Relaxed structures: ZrRu2Sn

In ZrRu2Sn, one Sn atom in 8 was replaced by Al, Si or In. All runs used one cell of 32 atoms, in which the atoms and the lattice relaxed.

ZrRu2Sn (Fm-3m), relaxed in r2SCAN+SOC (our DFT code):
{"group": "Fm-3m", "cell": {"a": 6.434}, "sites": [["Ru", "8c", 0.25, 0.25, 0.25], ["Sn", "4b", 0, 0, 0.5], ["Zr", "4a", 0, 0, 0]]}

ZrRu2Sn (Fm-3m), relaxed in HSE06 (our DFT code):
{"group": "Fm-3m", "cell": {"a": 6.406}, "sites": [["Ru", "8c", 0.25, 0.25, 0.25], ["Sn", "4b", 0, 0, 0.5], ["Zr", "4a", 0, 0, 0]]}

ZrRu2Sn (Fm-3m), relaxed in HSEsol (our DFT code):
{"group": "Fm-3m", "cell": {"a": 6.361}, "sites": [["Ru", "8c", 0.25, 0.25, 0.25], ["Sn", "4b", 0, 0, 0.5], ["Zr", "4a", 0, 0, 0]]}

ZrRu2Sn (Fm-3m), relaxed in rev-vdW-DF2 (CP2K):
{"group": "Fm-3m", "cell": {"a": 6.483}, "sites": [["Ru", "8c", 0.25, 0.25, 0.25], ["Sn", "4b", 0, 0, 0.5], ["Zr", "4a", 0, 0, 0]]}

Al substituting for Sn in ZrRu2Sn (Fm-3m), 1 in 8, relaxed in r2SCAN (our DFT code):
{"group": "Fm-3m", "cell": {"a": 12.831}, "sites": [["Al", "4b", 0, 0, 0.5], ["Ru", "32f", 0.1232, 0.1232, 0.3768], ["Ru", "32f", 0.1252, 0.1252, 0.1252], ["Sn", "4a", 0, 0, 0], ["Sn", "24d", 0, 0.25, 0.25], ["Zr", "8c", 0.25, 0.25, 0.25], ["Zr", "24e", 0, 0, 0.2519]]}

Al substituting for Sn in ZrRu2Sn (Fm-3m), 1 in 8, relaxed in PBEsol (our DFT code):
{"group": "Fm-3m", "cell": {"a": 12.755}, "sites": [["Al", "4b", 0, 0, 0.5], ["Ru", "32f", 0.1231, 0.1231, 0.3769], ["Ru", "32f", 0.1252, 0.1252, 0.1252], ["Sn", "4a", 0, 0, 0], ["Sn", "24d", 0, 0.25, 0.25], ["Zr", "8c", 0.25, 0.25, 0.25], ["Zr", "24e", 0, 0, 0.2518]]}

Al substituting for Sn in ZrRu2Sn (Fm-3m), 1 in 8, relaxed in r2SCAN+SOC (our DFT code):
{"group": "Fm-3m", "cell": {"a": 12.831}, "sites": [["Al", "4b", 0, 0, 0.5], ["Ru", "32f", 0.1232, 0.1232, 0.3768], ["Ru", "32f", 0.1252, 0.1252, 0.1252], ["Sn", "4a", 0, 0, 0], ["Sn", "24d", 0, 0.25, 0.25], ["Zr", "8c", 0.25, 0.25, 0.25], ["Zr", "24e", 0, 0, 0.2519]]}

Al substituting for Sn in ZrRu2Sn (Fm-3m), 1 in 8, relaxed in HSE06 (our DFT code):
{"group": "Fm-3m", "cell": {"a": 12.775}, "sites": [["Al", "4b", 0, 0, 0.5], ["Ru", "32f", 0.1233, 0.1233, 0.3767], ["Ru", "32f", 0.1252, 0.1252, 0.1252], ["Sn", "4a", 0, 0, 0], ["Sn", "24d", 0, 0.25, 0.25], ["Zr", "8c", 0.25, 0.25, 0.25], ["Zr", "24e", 0, 0, 0.252]]}

Si substituting for Sn in ZrRu2Sn (Fm-3m), 1 in 8, relaxed in r2SCAN (our DFT code):
{"group": "Fm-3m", "cell": {"a": 12.808}, "sites": [["Ru", "32f", 0.1217, 0.1217, 0.3783], ["Ru", "32f", 0.1255, 0.1255, 0.1255], ["Si", "4b", 0, 0, 0.5], ["Sn", "4a", 0, 0, 0], ["Sn", "24d", 0, 0.25, 0.25], ["Zr", "8c", 0.25, 0.25, 0.25], ["Zr", "24e", 0, 0, 0.2519]]}

Si substituting for Sn in ZrRu2Sn (Fm-3m), 1 in 8, relaxed in PBEsol (our DFT code):
{"group": "Fm-3m", "cell": {"a": 12.734}, "sites": [["Ru", "32f", 0.1216, 0.1216, 0.3784], ["Ru", "32f", 0.1255, 0.1255, 0.1255], ["Si", "4b", 0, 0, 0.5], ["Sn", "4a", 0, 0, 0], ["Sn", "24d", 0, 0.25, 0.25], ["Zr", "8c", 0.25, 0.25, 0.25], ["Zr", "24e", 0, 0, 0.2517]]}

Si substituting for Sn in ZrRu2Sn (Fm-3m), 1 in 8, relaxed in r2SCAN+SOC (our DFT code):
{"group": "Fm-3m", "cell": {"a": 12.808}, "sites": [["Ru", "32f", 0.1217, 0.1217, 0.3783], ["Ru", "32f", 0.1255, 0.1255, 0.1255], ["Si", "4b", 0, 0, 0.5], ["Sn", "4a", 0, 0, 0], ["Sn", "24d", 0, 0.25, 0.25], ["Zr", "8c", 0.25, 0.25, 0.25], ["Zr", "24e", 0, 0, 0.2518]]}

Si substituting for Sn in ZrRu2Sn (Fm-3m), 1 in 8, relaxed in HSE06 (our DFT code):
{"group": "Fm-3m", "cell": {"a": 12.752}, "sites": [["Ru", "32f", 0.1219, 0.1219, 0.3781], ["Ru", "32f", 0.1254, 0.1254, 0.1254], ["Si", "4b", 0, 0, 0.5], ["Sn", "4a", 0, 0, 0], ["Sn", "24d", 0, 0.25, 0.25], ["Zr", "8c", 0.25, 0.25, 0.25], ["Zr", "24e", 0, 0, 0.2518]]}

In substituting for Sn in ZrRu2Sn (Fm-3m), 1 in 8, relaxed in r2SCAN (our DFT code):
{"group": "Fm-3m", "cell": {"a": 12.873}, "sites": [["In", "4b", 0, 0, 0.5], ["Ru", "32f", 0.1248, 0.1248, 0.1248], ["Ru", "32f", 0.1258, 0.1258, 0.3743], ["Sn", "4a", 0, 0, 0], ["Sn", "24d", 0, 0.25, 0.25], ["Zr", "8c", 0.25, 0.25, 0.25], ["Zr", "24e", 0, 0, 0.2508]]}

In substituting for Sn in ZrRu2Sn (Fm-3m), 1 in 8, relaxed in PBEsol (our DFT code):
{"group": "Fm-3m", "cell": {"a": 12.795}, "sites": [["In", "4b", 0, 0, 0.5], ["Ru", "32f", 0.1248, 0.1248, 0.1248], ["Ru", "32f", 0.1257, 0.1257, 0.3743], ["Sn", "4a", 0, 0, 0], ["Sn", "24d", 0, 0.25, 0.25], ["Zr", "8c", 0.25, 0.25, 0.25], ["Zr", "24e", 0, 0, 0.2509]]}

In substituting for Sn in ZrRu2Sn (Fm-3m), 1 in 8, relaxed in r2SCAN+SOC (our DFT code):
{"group": "Fm-3m", "cell": {"a": 12.873}, "sites": [["In", "4b", 0, 0, 0.5], ["Ru", "32f", 0.1248, 0.1248, 0.1248], ["Ru", "32f", 0.1258, 0.1258, 0.3742], ["Sn", "4a", 0, 0, 0], ["Sn", "24d", 0, 0.25, 0.25], ["Zr", "8c", 0.25, 0.25, 0.25], ["Zr", "24e", 0, 0, 0.2508]]}

In substituting for Sn in ZrRu2Sn (Fm-3m), 1 in 8, relaxed in HSE06 (our DFT code):
{"group": "Fm-3m", "cell": {"a": 12.817}, "sites": [["In", "4b", 0, 0, 0.5], ["Ru", "32f", 0.1248, 0.1248, 0.1248], ["Ru", "32f", 0.1258, 0.1258, 0.3742], ["Sn", "4a", 0, 0, 0], ["Sn", "24d", 0, 0.25, 0.25], ["Zr", "8c", 0.25, 0.25, 0.25], ["Zr", "24e", 0, 0, 0.2509]]}

In substituting for Sn in ZrRu2Sn (Fm-3m), 1 in 8, relaxed in HSEsol (our DFT code):
{"group": "Fm-3m", "cell": {"a": 12.726}, "sites": [["In", "4b", 0, 0, 0.5], ["Ru", "32f", 0.1248, 0.1248, 0.1248], ["Ru", "32f", 0.1258, 0.1258, 0.3742], ["Sn", "4a", 0, 0, 0], ["Sn", "24d", 0, 0.25, 0.25], ["Zr", "8c", 0.25, 0.25, 0.25], ["Zr", "24e", 0, 0, 0.2509]]}
